Computed properties of CsZnInBr5Cl (P1)

CsZnInBr5Cl was built from CsZnInCl6 (P312) by replacing 83.3% of the Cl by Br in an ordered pattern.

Method
Structure relaxed by HSE06 in our DFT code. Relaxed separately: r2SCAN (our DFT code) and the machine-learned potential PET-OMAD-S.

Computing times, on virtual CPUs of a shared AMD EPYC server
Method | k-points | One run
HSE06 (our DFT code) | 4×4×3 | 1.9 min on 2 CPUs
r2SCAN (our DFT code) | 5×5×4 | 2.8 min on 1 CPU
revTPSS (VASP) | 5×5×4 | not given
B1WC (VASP) | 3×3×2 | not given
PET-OMAD-S | n/a | under 1 s on 1 CPU
One run is the wall time to compute the 9-atom cell from scratch, at fixed geometry with those k-points, plus any analysis of its bands, orbitals and charges, which differs between methods. Semilocal runs correct the energies, forces and stresses of HSE06 (our DFT code) for a coarse k-mesh, and a single run's time leaves them out.

The formation energy's elemental references include the Br2 molecule.

Structure
data_CsZnInBr5Cl
_symmetry_space_group_name_H-M 'P1'
_symmetry_Int_Tables_number 1
_cell_length_a 6.788
_cell_length_b 6.82
_cell_length_c 8.202
_cell_angle_alpha 91.05
_cell_angle_beta 91.72
_cell_angle_gamma 118.84
loop_
_atom_site_label
_atom_site_fract_x
_atom_site_fract_y
_atom_site_fract_z
Br1 0.3718 0.0133 0.6815
Br2 0.6471 0.6395 0.6861
Br3 0.0019 0.3659 0.6798
Br4 0.979 0.6053 0.3055
Cl1 0.3739 0.3686 0.3289
Br5 0.6112 0.9899 0.3081
Zn1 0.6598 0.3289 0.4973
In1 0.3303 0.6635 0.4991
Cs1 0.025 0.0251 0.0137

Properties
Property | HSE06 | r2SCAN | PET-OMAD-S
Band gap (eV) | 4.02 | 3.37 | n/a
Formation energy (eV/atom) | −1.292 | −1.406 | −1.214
Volume per atom (Å³) | 36.91 | 36.43 | 35.18
Bulk modulus (GPa) | n/a | n/a | 15
Harmonic-mean electron mass (m_e) | n/a | 0.689 | n/a

In HSE06 the gap is direct. LDA in the program VASP disagrees on the harmonic-mean electron mass, giving 0.499 m_e.

Stability
At 0 K, HSE06 finds no imaginary vibration at the zone centre.